Relaxed structures: Sr2Ni2As2N

In Sr2Ni2As2N, one As atom in 8 was replaced by Ge or Sn. All runs used one cell of 28 atoms, in which the atoms and the lattice relaxed.

Sr2Ni2As2N (C2/m), relaxed in HISS:
{"group": "C2/m", "cell": {"a": 11.619, "b": 3.965, "c": 7.008, "beta": 126.12}, "sites": [["As", "4i", 0.1897, 0, 0.7618], ["N", "2a", 0, 0, 0], ["Ni", "4i", 0.1775, 0, 0.0806], ["Sr", "4i", 0.0525, 0.5, 0.2914]]}

Sr2Ni2As2N (C2/m), relaxed in HSE06:
{"group": "C2/m", "cell": {"a": 11.622, "b": 3.984, "c": 7.037, "beta": 126.2}, "sites": [["As", "4i", 0.189, 0, 0.7588], ["N", "2a", 0, 0, 0], ["Ni", "4i", 0.178, 0, 0.0815], ["Sr", "4i", 0.0528, 0.5, 0.2923]]}

Ge substituting for As in Sr2Ni2As2N (C2/m), 1 in 8, relaxed in r2SCAN:
28
Lattice="0 7.9467 0 4.1608 -3.9734 -5.7067 -7.4682 -3.9734 -5.76" pbc="T T T"
Sr -3.895 -5.96 -9.775
Sr -3.907 -1.987 -9.791
Sr -1.064 -3.964 -7.413
Sr -1.064 -0.009 -7.413
As -4.234 -3.964 -7.153
As 1.559 -1.987 -7.155
As -4.234 -0.009 -7.153
Ge 1.592 1.987 -7.024
Ni 2.445 -3.941 -6.183
Ni -3.391 -1.987 -6.194
Ni 2.445 -0.032 -6.183
Ni -3.411 1.987 -6.209
N -7.462 -3.967 -5.767
N -7.462 -0.006 -5.767
N -1.655 -1.987 -5.723
N -1.672 1.987 -5.742
Ni 0.077 -1.987 -5.272
Ni -5.724 -0.007 -5.297
Ni -5.724 3.981 -5.297
Ni 0.039 1.987 -5.237
As -4.869 -1.987 -4.301
As 0.93 0.007 -4.345
As -4.895 1.987 -4.343
As 0.93 3.966 -4.345
Sr -2.274 0.001 -4.057
Sr -2.274 3.973 -4.057
Sr 0.609 1.987 -1.697
Sr 0.653 5.96 -1.693

Ge substituting for As in Sr2Ni2As2N (C2/m), 1 in 8, relaxed in PBEsol:
28
Lattice="0 7.9339 0 4.1751 -3.9669 -5.6251 -7.3358 -3.9669 -5.5622" pbc="T T T"
Sr -3.743 -5.95 -9.53
Sr -3.751 -1.983 -9.544
Sr -1.001 -3.955 -7.24
Sr -1.001 -0.012 -7.24
As -4.157 -3.958 -6.985
As 1.574 -1.983 -7.035
As -4.157 -0.009 -6.985
Ge 1.605 1.983 -6.927
Ni 2.47 -3.934 -6.103
Ni 2.47 -0.033 -6.103
Ni -3.328 1.983 -6.065
Ni -3.315 -1.983 -6.044
N -7.326 -3.965 -5.571
N -1.587 -1.983 -5.577
N -7.326 -0.002 -5.571
N -1.598 1.983 -5.606
Ni 0.139 -1.983 -5.132
Ni -5.598 -0.01 -5.102
Ni 0.101 1.983 -5.095
Ni -5.598 3.977 -5.102
As 1.004 0.008 -4.24
As -4.764 1.983 -4.176
As 1.004 3.959 -4.24
As -4.74 -1.983 -4.128
Sr -2.192 0.001 -3.945
Sr -2.192 3.966 -3.945
Sr 0.604 1.983 -1.665
Sr 0.643 5.95 -1.664

Ge substituting for As in Sr2Ni2As2N (C2/m), 1 in 8, relaxed in HISS:
28
Lattice="0 7.9214 0 4.1884 -3.9607 -5.6416 -7.4937 -3.9607 -5.6766" pbc="T T T"
Sr -3.881 -5.941 -9.666
Sr -3.896 -1.98 -9.668
Sr -1.073 -3.964 -7.312
Sr -1.073 0.003 -7.312
As -4.272 -3.941 -6.994
As 1.524 -1.98 -7.036
As -4.272 -0.02 -6.994
Ge 1.595 1.98 -6.822
Ni 2.481 -3.912 -6.129
Ni -3.374 -1.98 -6.136
Ni 2.481 -0.049 -6.129
Ni -3.431 1.98 -6.145
N -1.65 -1.98 -5.66
N -1.682 1.98 -5.683
Ni 0.059 -1.98 -5.21
Ni -5.755 -0.007 -5.226
Ni -5.755 3.968 -5.226
Ni 0.02 1.98 -5.144
As 0.985 0.001 -4.325
As -4.882 1.98 -4.314
As 0.985 3.96 -4.325
As -4.827 -1.98 -4.248
Sr -2.281 0.007 -4.027
Sr -2.281 3.954 -4.027
Sr 0.605 1.98 -1.672
Sr 0.666 5.941 -1.667
N 0.009 -0.011 -0.021
N 0.009 3.972 -0.021

Ge substituting for As in Sr2Ni2As2N (C2/m), 1 in 8, relaxed in HSE06:
28
Lattice="0 7.9739 0 4.2064 -3.9869 -5.6612 -7.4675 -3.9869 -5.6538" pbc="T T T"
Sr -3.843 -5.98 -9.651
Sr -3.857 -1.993 -9.657
Sr -1.045 -3.982 -7.315
Sr -1.045 -0.005 -7.315
As 1.555 -1.993 -7.061
As -4.248 -3.971 -7.014
As -4.248 -0.016 -7.014
Ge 1.61 1.993 -6.889
Ni 2.498 -3.945 -6.143
Ni -3.357 -1.993 -6.122
Ni 2.498 -0.042 -6.143
Ni -3.397 1.993 -6.139
N -1.655 1.993 -5.677
N -1.63 -1.993 -5.649
Ni 0.09 -1.993 -5.201
Ni -5.727 -0.006 -5.197
Ni -5.727 3.993 -5.197
Ni 0.047 1.993 -5.149
As 0.996 0.006 -4.325
As -4.86 1.993 -4.291
As 0.996 3.981 -4.325
As -4.816 -1.993 -4.23
Sr -2.259 0.005 -4.01
Sr -2.259 3.982 -4.01
Sr 0.61 1.993 -1.675
Sr 0.666 5.98 -1.672
N 0.007 -0.003 -0.012
N 0.007 3.99 -0.012

Sn substituting for As in Sr2Ni2As2N (C2/m), 1 in 8, relaxed in r2SCAN:
28
Lattice="0 7.9883 0 4.2055 -3.9941 -5.72 -7.543 -3.9941 -5.7706" pbc="T T T"
Sr -3.895 -5.991 -9.753
Sr -3.929 -1.997 -9.811
Sr -1.123 -3.961 -7.435
Sr -1.123 -0.033 -7.435
As -4.281 -3.973 -7.17
As 1.57 -1.997 -7.173
As -4.281 -0.021 -7.17
Sn 1.587 1.997 -7.093
Ni -3.424 -1.997 -6.198
Ni -3.469 1.997 -6.241
Ni 2.539 -3.861 -6.15
Ni 2.539 -0.133 -6.15
N -7.498 -3.979 -5.758
N -7.498 -0.015 -5.758
N -1.731 1.997 -5.777
N -1.677 -1.997 -5.736
Ni 0.062 -1.997 -5.299
Ni -5.764 -0.018 -5.29
Ni -5.764 4.012 -5.29
Ni -0.063 1.997 -5.172
As 0.936 0.016 -4.399
As -4.948 1.997 -4.363
As 0.936 3.978 -4.399
As -4.907 -1.997 -4.303
Sr -2.312 0.019 -4.104
Sr -2.312 3.975 -4.104
Sr 0.637 1.997 -1.706
Sr 0.72 5.991 -1.684

Sn substituting for As in Sr2Ni2As2N (C2/m), 1 in 8, relaxed in PBEsol:
28
Lattice="0 7.976 0 4.2228 -3.988 -5.6402 -7.4046 -3.988 -5.5654" pbc="T T T"
Sr -3.767 -1.994 -9.562
Sr -3.741 -5.982 -9.509
Sr -1.056 -3.95 -7.256
Sr -1.056 -0.038 -7.256
As 1.583 -1.994 -7.05
As -4.198 -3.966 -6.993
As -4.198 -0.022 -6.993
Sn 1.599 1.994 -6.999
Ni 2.567 -3.859 -6.077
Ni 2.567 -0.129 -6.077
Ni -3.38 1.994 -6.091
Ni -3.344 -1.994 -6.035
N -7.355 -3.981 -5.559
N -1.607 -1.994 -5.579
N -7.355 -0.007 -5.559
N -1.648 1.994 -5.642
Ni 0.126 -1.994 -5.152
Ni -5.63 -0.02 -5.092
Ni -5.63 4.008 -5.092
Ni 0.011 1.994 -5.03
As 1.014 0.017 -4.294
As 1.014 3.971 -4.294
As -4.811 1.994 -4.191
As -4.773 -1.994 -4.115
Sr -2.222 0.026 -3.986
Sr -2.222 3.962 -3.986
Sr 0.634 1.994 -1.674
Sr 0.706 5.982 -1.66

Sn substituting for As in Sr2Ni2As2N (C2/m), 1 in 8, relaxed in HISS:
28
Lattice="0 7.9455 0 4.2295 -3.9728 -5.659 -7.5748 -3.9728 -5.7006" pbc="T T T"
Sr -3.908 -1.986 -9.692
Sr -3.883 -5.959 -9.646
Sr -1.146 -3.934 -7.344
Sr -1.146 -0.039 -7.344
As 1.523 -1.986 -7.097
As -4.332 -3.944 -7.048
As -4.332 -0.029 -7.048
Sn 1.581 1.986 -6.937
Ni -3.484 1.986 -6.175
Ni 2.573 -3.82 -6.079
Ni -3.419 -1.986 -6.127
Ni 2.573 -0.153 -6.079
N -1.666 -1.986 -5.665
N -7.526 0.002 -5.685
N -1.748 1.986 -5.728
N -7.526 3.971 -5.685
Ni 0.066 -1.986 -5.235
Ni -5.791 -0.011 -5.216
Ni -5.791 3.984 -5.216
Ni -0.1 1.986 -5.11
As 0.969 0.026 -4.411
As -4.936 1.986 -4.358
As 0.969 3.947 -4.411
As -4.887 -1.986 -4.284
Sr -2.325 0.012 -4.072
Sr -2.325 3.961 -4.072
Sr 0.644 1.986 -1.666
Sr 0.735 5.959 -1.649

Sn substituting for As in Sr2Ni2As2N (C2/m), 1 in 8, relaxed in HSE06:
28
Lattice="0 8.0039 0 4.2475 -4.0019 -5.6801 -7.5387 -4.0019 -5.6716" pbc="T T T"
Sr -3.87 -2.001 -9.684
Sr -3.843 -6.003 -9.636
Sr -1.109 -3.966 -7.346
Sr -1.109 -0.036 -7.346
As 1.556 -2.001 -7.095
As -4.296 -3.975 -7.046
As -4.296 -0.027 -7.046
Sn 1.599 2.001 -6.997
Ni -3.449 2.001 -6.171
Ni 2.585 -3.862 -6.107
Ni -3.392 -2.001 -6.123
Ni 2.585 -0.14 -6.107
N -1.649 -2.001 -5.66
N -7.494 -0.002 -5.657
N -1.707 2.001 -5.723
N -7.494 4.004 -5.657
Ni 0.08 -2.001 -5.228
Ni -5.759 -0.017 -5.193
Ni -5.759 4.019 -5.193
Ni -0.047 2.001 -5.108
As 0.995 0.018 -4.387
As 0.995 3.984 -4.387
As -4.909 2.001 -4.32
As -4.857 -2.001 -4.24
Sr -2.294 0.022 -4.059
Sr -2.294 3.98 -4.059
Sr 0.642 2.001 -1.678
Sr 0.729 6.003 -1.661
